Computed properties of PbMn2Cl6 (P-31m)

The starting structure is a calculated one from the Alexandria database (agm005654769).

Method
The geometry is from HSE06 (our DFT code, 420 eV cutoff) under symmetry constraints. Values from r2SCAN (our DFT code) and the machine-learned potential PET-OMat-S follow a separate relaxation.

Computing times, on virtual CPUs of a shared AMD EPYC server
Method | k-points | One run
HSE06 (our DFT code) | 5×5×4 | 65 s on 6 CPUs
r2SCAN (our DFT code) | 5×5×4 | 60 s on 1 CPU
r2SCAN+rVV10 (our DFT code) | 5×5×4 | 34 s on 1 CPU
HSE12s (our DFT code) | 3×3×3 | 46 s on 2 CPUs
PET-OMat-S | n/a | under 1 s on 1 CPU
PBEsol+DMFT (w2dynamics) | 6×6×6 | not given
One run is the wall time to compute the 9-atom cell from scratch, at fixed geometry with those k-points, plus any analysis of its bands, orbitals and charges, which differs between methods. Semilocal runs correct the energies, forces and stresses of HSE12s (our DFT code) for a coarse k-mesh, and a single run's time leaves them out. DMFT's k-points and times are for primitive cells, which can have fewer atoms, and one run covers its bands and all the iterations of its loop.

Spin-orbit coupling is left out of the properties listed below, though the crystal holds Pb. The formation energy's elemental references include antiferromagnetic fcc Mn. Bulk PbMn2Cl6 was computed with parallel spins. At its relaxed geometry under PBEsol, the lower of two antiparallel starts ends within 15 meV per magnetic atom, so the true order is left open.

Structure
The crystal is trigonal (P-31m). Its primitive cell in fractional coordinates:
a, b, c = 6.579, 6.579, 6.275 Å; α, β, γ = 90°, 90°, 120°
Cl 0.3613 0 0.2726
Cl 0.6387 0 0.7274
Cl 0 0.3613 0.2726
Cl 0 0.6387 0.7274
Cl 0.6387 0.6387 0.2726
Cl 0.3613 0.3613 0.7274
Mn 0.3333 0.6667 0.5
Mn 0.6667 0.3333 0.5
Pb 0 0 0

Properties
Band gap (eV): HSE06 gives 4.25, r2SCAN gives 3.02
Formation energy (eV/atom): HSE06 gives −1.488, r2SCAN gives −1.550, PET-OMat-S gives −1.309
Spin moment per atom (μB): HSE06 gives 1.11, r2SCAN gives 1.11
Volume per atom (Å³): HSE06 gives 26.13, r2SCAN gives 25.67, PET-OMat-S gives 26.26

PBEsol in our DFT code disagrees on the band gap, giving 1.67 eV. SOGGA typically makes a semiconductor's gap 1.2 eV too narrow. SOGGA in the program VASP disagrees on the band gap, giving 1.92 eV. Dynamical mean-field theory (PBEsol+DMFT in w2dynamics; U = 6.8 eV and J = 0.76 eV on Mn d; a static U of 4 eV on Cl p) describes the paramagnet at 600 K. Such results depend on U and J, and a gap is typically 0.6 eV off. The paramagnet is an insulator, whose states are 41% Mn d just below the gap and 2% just above. It has a gap of about 4.4 eV and unscreened d moments of up to 4.9 μB.

Stability
At 0 K, PBEsol in our DFT code finds no imaginary vibration at the zone centre.